Orthorhombic TaSnS4 from first principles

This crystal was modelled from VSnS4 (Cmmm; itself made from SnO2 by substitution) by replacing V by Ta.

Method
The geometry is from PBEsol (VASP, 500 eV cutoff) under symmetry constraints. Values from the machine-learned potential MACE-MPA-0 follow a separate relaxation.

Computing times, on virtual CPUs of a shared server
Method | k-points | One run
PBEsol (VASP) | 6×6×9 | 1.7 min on 1 CPU
r2SCAN (VASP) | 6×6×9 | 3.9 min on 1 CPU
MACE-MPA-0 | n/a | under 1 s on 1 CPU
One run is the wall time to compute the 6-atom cell from scratch, at fixed geometry with those k-points, plus any analysis of its bands, orbitals and charges, which differs between methods.

A machine-learned potential finds that this structure, once disturbed, distorts and gains at least 54 meV per atom. The density of states is a broadened average over interpolated bands, and can be 20% or more from the value at the Fermi level itself. The formation energy's elemental references include the S8 molecule.

Structure
The crystal is orthorhombic (Cmmm). Its primitive cell in POSCAR format:
TaSnS4
1.0
4.2344 -4.1582 0
4.2344 4.1582 0
0 0 3.7055
S Ta Sn
4 1 1
Direct
0.1897 0.1897 0.5
0.8103 0.8103 0.5
0.7092 0.2908 0
0.2908 0.7092 0
0 0 0
0.5 0.5 0.5

Properties
Property | PBEsol | MACE-MPA-0
Formation energy (eV/atom) | −0.590 | −0.566
Volume per atom (Å³) | 21.75 | 22.79
Density of states at E_F (states/eV per atom) | 0.28 | n/a

It has no band gap in PBEsol, and the states at the Fermi level are mainly Ta d and S p.

Stability
At 0 K, MACE-MPA-0 finds it unstable, with imaginary vibration at the zone centre (down to 53i cm⁻¹).